Relaxed structures: InAs

In InAs, one In atom in 16 was replaced by Te or Au. All runs used one cell of 32 atoms, in which the atoms and the lattice relaxed.

InAs (F-43m), relaxed in vdW-DF3-opt2 (Quantum ESPRESSO):
{"group": "F-43m", "cell": {"a": 6.146}, "sites": [["As", "4d", 0.25, 0.25, 0.75], ["In", "4a", 0, 0, 0]]}

InAs (F-43m), relaxed in WC (SIESTA):
{"group": "F-43m", "cell": {"a": 6.129}, "sites": [["As", "4d", 0.25, 0.25, 0.75], ["In", "4a", 0, 0, 0]]}

Te substituting for In in InAs (F-43m), 1 in 16, relaxed in r2SCAN (VASP):
{"group": "I-43m", "cell": {"a": 12.314}, "sites": [["As", "8c", 0.1322, 0.1322, 0.1322], ["As", "24g", 0.1241, 0.1241, 0.6251], ["In", "6b", 0, 0, 0.5], ["In", "24g", 0.0016, 0.2527, 0.7473], ["Te", "2a", 0, 0, 0]]}

Te substituting for In in InAs (F-43m), 1 in 16, relaxed in PBEsol (VASP):
{"group": "I-43m", "cell": {"a": 12.27}, "sites": [["As", "8c", 0.1317, 0.1317, 0.1317], ["As", "24g", 0.1243, 0.1243, 0.6249], ["In", "6b", 0, 0, 0.5], ["In", "24g", 0.0019, 0.2525, 0.7475], ["Te", "2a", 0, 0, 0]]}

Te substituting for In in InAs (F-43m), 1 in 16, relaxed in vdW-DF3-opt2 (Quantum ESPRESSO):
{"group": "I-43m", "cell": {"a": 12.379}, "sites": [["As", "8c", 0.1321, 0.1321, 0.1321], ["As", "24g", 0.1242, 0.1242, 0.6249], ["In", "6b", 0, 0, 0.5], ["In", "24g", 0.002, 0.2526, 0.7474], ["Te", "2a", 0, 0, 0]]}

Te substituting for In in InAs (F-43m), 1 in 16, relaxed in HSE06 (VASP):
{"group": "I-43m", "cell": {"a": 12.295}, "sites": [["As", "8c", 0.1323, 0.1323, 0.1323], ["As", "24g", 0.1243, 0.1243, 0.625], ["In", "6b", 0, 0, 0.5], ["In", "24g", 0.0016, 0.2524, 0.7476], ["Te", "2a", 0, 0, 0]]}

Te substituting for In in InAs (F-43m), 1 in 16, relaxed in WC (SIESTA):
{"group": "I-43m", "cell": {"a": 12.345}, "sites": [["As", "8c", 0.1324, 0.1324, 0.1324], ["As", "24g", 0.1241, 0.1241, 0.6249], ["In", "6b", 0, 0, 0.5], ["In", "24g", 0.0019, 0.2527, 0.7473], ["Te", "2a", 0, 0, 0]]}

Au substituting for In in InAs (F-43m), 1 in 16, relaxed in r2SCAN (VASP):
{"group": "I-43m", "cell": {"a": 12.187}, "sites": [["As", "8c", 0.1193, 0.1193, 0.1193], ["As", "24g", 0.1251, 0.1251, 0.626], ["Au", "2a", 0, 0, 0], ["In", "6b", 0, 0, 0.5], ["In", "24g", 0.0017, 0.2481, 0.2481]]}

Au substituting for In in InAs (F-43m), 1 in 16, relaxed in PBEsol (VASP):
{"group": "I-43m", "cell": {"a": 12.143}, "sites": [["As", "8c", 0.1187, 0.1187, 0.1187], ["As", "24g", 0.125, 0.125, 0.6263], ["Au", "2a", 0, 0, 0], ["In", "6b", 0, 0, 0.5], ["In", "24g", 0.0022, 0.2482, 0.2482]]}

Au substituting for In in InAs (F-43m), 1 in 16, relaxed in vdW-DF3-opt2 (Quantum ESPRESSO):
{"group": "I-43m", "cell": {"a": 12.25}, "sites": [["As", "8c", 0.1191, 0.1191, 0.1191], ["As", "24g", 0.1249, 0.1249, 0.6264], ["Au", "2a", 0, 0, 0], ["In", "6b", 0, 0, 0.5], ["In", "24g", 0.0022, 0.2482, 0.2482]]}

Au substituting for In in InAs (F-43m), 1 in 16, relaxed in HSE06 (VASP):
{"group": "I-43m", "cell": {"a": 12.165}, "sites": [["As", "8c", 0.1201, 0.1201, 0.1201], ["As", "24g", 0.125, 0.125, 0.6259], ["Au", "2a", 0, 0, 0], ["In", "6b", 0, 0, 0.5], ["In", "24g", 0.0018, 0.2483, 0.2483]]}

Au substituting for In in InAs (F-43m), 1 in 16, relaxed in WC (SIESTA):
{"group": "I-43m", "cell": {"a": 12.217}, "sites": [["As", "8c", 0.1195, 0.1195, 0.1195], ["As", "24g", 0.125, 0.125, 0.6262], ["Au", "2a", 0, 0, 0], ["In", "6b", 0, 0, 0.5], ["In", "24g", 0.002, 0.2483, 0.2483]]}
